Relaxed structures: BiSb3Te6

Biaxial strain was applied to BiSb3Te6 in the (010) plane. Positive strain is tensile. Indices refer to the conventional cell of the ordered crystal (Cm). On the hexagonal axes of the simpler crystal in which Sb and Bi aren't told apart, (010) is of the type {11-20}. The atoms and the rest of the lattice relaxed, so that the only stress is the imposed one.

BiSb3Te6 (R3m), +1.5% biaxial strain in the (010) plane, relaxed in PBE+D3(BJ) (VASP):
{"group": "Cm", "cell": {"a": 7.555, "b": 4.266, "c": 20.406, "beta": 97.16}, "sites": [["Bi", "2a", 0.2986, 0.5, 0.4018], ["Sb", "2a", 0.2009, 0.5, 0.0954], ["Sb", "2a", 0.2022, 0, 0.6013], ["Sb", "2a", 0.2989, 0, 0.902], ["Te", "2a", 0.0012, 0.5, 0.5046], ["Te", "2a", 0.1002, 0, 0.3135], ["Te", "2a", 0.1025, 0.5, 0.8177], ["Te", "2a", 0.3971, 0, 0.1797], ["Te", "2a", 0.3986, 0.5, 0.6853], ["Te", "2a", 0.4997, 0.5, 0.9987]]}

BiSb3Te6 (R3m), +3% biaxial strain in the (010) plane, relaxed in PBE+D3(BJ) (VASP):
{"group": "Cm", "cell": {"a": 7.667, "b": 4.231, "c": 20.708, "beta": 97.16}, "sites": [["Bi", "2a", 0.2978, 0.5, 0.4028], ["Sb", "2a", 0.2021, 0.5, 0.0944], ["Sb", "2a", 0.2064, 0, 0.6001], ["Sb", "2a", 0.2949, 0, 0.9031], ["Te", "2a", 0.0023, 0.5, 0.5045], ["Te", "2a", 0.0976, 0, 0.316], ["Te", "2a", 0.098, 0.5, 0.8201], ["Te", "2a", 0.3993, 0, 0.1773], ["Te", "2a", 0.4032, 0.5, 0.6828], ["Te", "2a", 0.4985, 0.5, 0.9987]]}

BiSb3Te6 (R3m), +4.5% biaxial strain in the (010) plane, relaxed in PBE+D3(BJ) (VASP):
{"group": "Cm", "cell": {"a": 7.778, "b": 4.2, "c": 21.009, "beta": 97.16}, "sites": [["Bi", "2a", 0.2953, 0.5, 0.404], ["Sb", "2a", 0.205, 0.5, 0.0933], ["Sb", "2a", 0.2107, 0, 0.5984], ["Sb", "2a", 0.291, 0, 0.9048], ["Te", "2a", 0.0027, 0.5, 0.5041], ["Te", "2a", 0.0933, 0.5, 0.8233], ["Te", "2a", 0.0935, 0, 0.3188], ["Te", "2a", 0.4027, 0, 0.1747], ["Te", "2a", 0.4081, 0.5, 0.6796], ["Te", "2a", 0.498, 0.5, 0.999]]}

BiSb3Te6 (R3m), +4.5% biaxial strain in the (010) plane, other dimensions held, relaxed in PBE+D3(BJ) (VASP):
{"group": "Cm", "cell": {"a": 7.778, "b": 4.305, "c": 21.009, "beta": 97.16}, "sites": [["Bi", "2a", 0.2977, 0.5, 0.4048], ["Sb", "2a", 0.2024, 0.5, 0.0925], ["Sb", "2a", 0.2059, 0, 0.5978], ["Sb", "2a", 0.2957, 0, 0.9054], ["Te", "2a", 0.0017, 0.5, 0.5041], ["Te", "2a", 0.0983, 0, 0.3206], ["Te", "2a", 0.0989, 0.5, 0.8248], ["Te", "2a", 0.3989, 0, 0.1731], ["Te", "2a", 0.4018, 0.5, 0.678], ["Te", "2a", 0.4989, 0.5, 0.9989]]}
